Relaxed structures: PbSn3Te4

In PbSn3Te4, a fraction x of the Te atoms was replaced by Se. Every composition used one cell of 8 atoms with 4 of these sites, and the atoms and the lattice relaxed.

PbSn3Te4 (Cmmm), relaxed in optB88-vdW (VASP):
{"group": "Cmmm", "cell": {"a": 9.124, "b": 12.912, "c": 4.561}, "sites": [["Pb", "2a", 0, 0, 0], ["Sn", "2b", 0, 0.5, 0], ["Sn", "4f", 0.25, 0.25, 0.5], ["Te", "4h", 0.2454, 0.5, 0.5], ["Te", "4i", 0, 0.2523, 0]]}

PbSn3Te4 (Cmmm), relaxed in revTPSS (VASP):
{"group": "Cmmm", "cell": {"a": 9.009, "b": 12.743, "c": 4.502}, "sites": [["Pb", "2a", 0, 0, 0], ["Sn", "2b", 0, 0.5, 0], ["Sn", "4f", 0.25, 0.25, 0.5], ["Te", "4h", 0.2444, 0.5, 0.5], ["Te", "4i", 0, 0.2528, 0]]}

PbSn3Te3Se (Amm2), relaxed in r2SCAN (our DFT code) (doubtful: the cells may differ in a second way, such as a distortion that only some of them made, so their differences needn't come from the stated change):
{"group": "Amm2", "cell": {"a": 4.455, "b": 12.666, "c": 9.117}, "sites": [["Pb", "2a", 0, 0, 0.0296], ["Se", "2b", 0.5, 0, 0.2422], ["Sn", "2a", 0, 0, 0.5084], ["Sn", "4e", 0.5, 0.2428, 0.2585], ["Te", "2b", 0.5, 0, 0.735], ["Te", "4d", 0, 0.2476, 0.4839]]}

PbSn3Te3Se (Amm2), relaxed in SG4 (VASP) (doubtful: the cells may differ in a second way, such as a distortion that only some of them made, so their differences needn't come from the stated change):
{"group": "Amm2", "cell": {"a": 4.386, "b": 12.454, "c": 8.796}, "sites": [["Pb", "2a", 0, 0, 0.0121], ["Se", "2b", 0.5, 0, 0.2563], ["Sn", "2a", 0, 0, 0.4879], ["Sn", "4e", 0.5, 0.2442, 0.2502], ["Te", "2b", 0.5, 0, 0.7443], ["Te", "4d", 0, 0.2472, 0.4995]]}

PbSn3Te2Se2 (Cmmm), unstable to distortion according to a learned potential, relaxed in r2SCAN (our DFT code):
{"group": "Cmmm", "cell": {"a": 8.846, "b": 12.485, "c": 4.426}, "sites": [["Pb", "2a", 0, 0, 0], ["Se", "4i", 0, 0.2528, 0], ["Sn", "2b", 0, 0.5, 0], ["Sn", "4f", 0.25, 0.25, 0.5], ["Te", "4h", 0.2447, 0.5, 0.5]]}

PbSn3Te2Se2 (Cmmm), unstable to distortion according to a learned potential, relaxed in optB88-vdW (VASP):
{"group": "Cmmm", "cell": {"a": 8.897, "b": 12.563, "c": 4.451}, "sites": [["Pb", "2a", 0, 0, 0], ["Se", "4i", 0, 0.2524, 0], ["Sn", "2b", 0, 0.5, 0], ["Sn", "4f", 0.25, 0.25, 0.5], ["Te", "4h", 0.2453, 0.5, 0.5]]}

PbSn3Te2Se2 (Cmmm), unstable to distortion according to a learned potential, relaxed in revTPSS (VASP):
{"group": "Cmmm", "cell": {"a": 8.791, "b": 12.408, "c": 4.396}, "sites": [["Pb", "2a", 0, 0, 0], ["Se", "4i", 0, 0.2529, 0], ["Sn", "2b", 0, 0.5, 0], ["Sn", "4f", 0.25, 0.25, 0.5], ["Te", "4h", 0.2444, 0.5, 0.5]]}

PbSn3TeSe3 (Amm2), relaxed in r2SCAN (our DFT code) (doubtful: the cells may differ in a second way, such as a distortion that only some of them made, so their differences needn't come from the stated change):
{"group": "Amm2", "cell": {"a": 4.322, "b": 12.315, "c": 8.916}, "sites": [["Pb", "2a", 0, 0, 0.0173], ["Se", "2b", 0.5, 0, 0.248], ["Se", "4d", 0, 0.2471, 0.479], ["Sn", "2a", 0, 0, 0.4953], ["Sn", "4e", 0.5, 0.244, 0.2716], ["Te", "2b", 0.5, 0, 0.7382]]}

PbSn3TeSe3 (Amm2), relaxed in SG4 (VASP) (doubtful: the cells may differ in a second way, such as a distortion that only some of them made, so their differences needn't come from the stated change):
{"group": "Amm2", "cell": {"a": 4.273, "b": 12.104, "c": 8.58}, "sites": [["Pb", "2a", 0, 0, 0.0126], ["Se", "2b", 0.5, 0, 0.2535], ["Se", "4d", 0, 0.2468, 0.4918], ["Sn", "2a", 0, 0, 0.4893], ["Sn", "4e", 0.5, 0.2443, 0.2593], ["Te", "2b", 0.5, 0, 0.7423]]}

PbSn3Se4 (Cmmm), relaxed in optB88-vdW (VASP):
{"group": "Cmmm", "cell": {"a": 8.604, "b": 12.2, "c": 4.306}, "sites": [["Pb", "2a", 0, 0, 0], ["Se", "4h", 0.2453, 0.5, 0.5], ["Se", "4i", 0, 0.2524, 0], ["Sn", "2b", 0, 0.5, 0], ["Sn", "4f", 0.25, 0.25, 0.5]]}

PbSn3Se4 (Cmmm), relaxed in revTPSS (VASP):
{"group": "Cmmm", "cell": {"a": 8.503, "b": 12.055, "c": 4.253}, "sites": [["Pb", "2a", 0, 0, 0], ["Se", "4h", 0.2445, 0.5, 0.5], ["Se", "4i", 0, 0.2528, 0], ["Sn", "2b", 0, 0.5, 0], ["Sn", "4f", 0.25, 0.25, 0.5]]}

PbSn3Se4 (Cmmm), relaxed in LDA (CP2K):
{"group": "Cmmm", "cell": {"a": 8.361, "b": 11.858, "c": 4.181}, "sites": [["Pb", "2a", 0, 0, 0], ["Se", "4h", 0.2458, 0.5, 0.5], ["Se", "4i", 0, 0.2522, 0], ["Sn", "2b", 0, 0.5, 0], ["Sn", "4f", 0.25, 0.25, 0.5]]}
